Relaxed structures: TiTaC2

A uniaxial stress strained TiTaC2 along [1-100]. Positive strain is tensile. Indices refer to the conventional cell of the ordered crystal (R-3m). On the cubic axes of the simpler crystal in which Ti and Ta aren't told apart, [1-100] is of the type <211>. The atoms and the rest of the lattice relaxed, so that the only stress is the imposed one.

TiTaC2 (R-3m), -0.8% uniaxial strain along [1-100], relaxed in PBEsol (VASP):
{"group": "C2/m", "cell": {"a": 5.325, "b": 3.104, "c": 10.248, "beta": 99.89}, "sites": [["C", "2a", 0, 0, 0], ["C", "2d", 0, 0.5, 0.5], ["C", "4i", 0.2477, 0, 0.7445], ["Ta", "4i", 0.1234, 0.5, 0.8704], ["Ti", "4i", 0.1267, 0, 0.3796]]}

TiTaC2 (R-3m), +0.8% uniaxial strain along [1-100], relaxed in PBEsol (VASP):
{"group": "C2/m", "cell": {"a": 5.411, "b": 3.094, "c": 10.215, "beta": 100.24}, "sites": [["C", "2a", 0, 0, 0], ["C", "2d", 0, 0.5, 0.5], ["C", "4i", 0.2487, 0, 0.7448], ["Ta", "4i", 0.1235, 0.5, 0.8704], ["Ti", "4i", 0.1264, 0, 0.3797]]}

TiTaC2 (R-3m), +1.6% uniaxial strain along [1-100], relaxed in PBEsol (VASP):
{"group": "C2/m", "cell": {"a": 5.453, "b": 3.09, "c": 10.199, "beta": 100.39}, "sites": [["C", "2a", 0, 0, 0], ["C", "2d", 0, 0.5, 0.5], ["C", "4i", 0.2492, 0, 0.7449], ["Ta", "4i", 0.1236, 0.5, 0.8703], ["Ti", "4i", 0.1263, 0, 0.3797]]}

TiTaC2 (R-3m), +1.6% uniaxial strain along [1-100], other dimensions held, relaxed in PBEsol (VASP):
{"group": "C2/m", "cell": {"a": 5.453, "b": 3.099, "c": 10.236, "beta": 100.23}, "sites": [["C", "2a", 0, 0, 0], ["C", "2d", 0, 0.5, 0.5], ["C", "4i", 0.2493, 0, 0.7452], ["Ta", "4i", 0.1238, 0.5, 0.8705], ["Ti", "4i", 0.1262, 0, 0.3796]]}
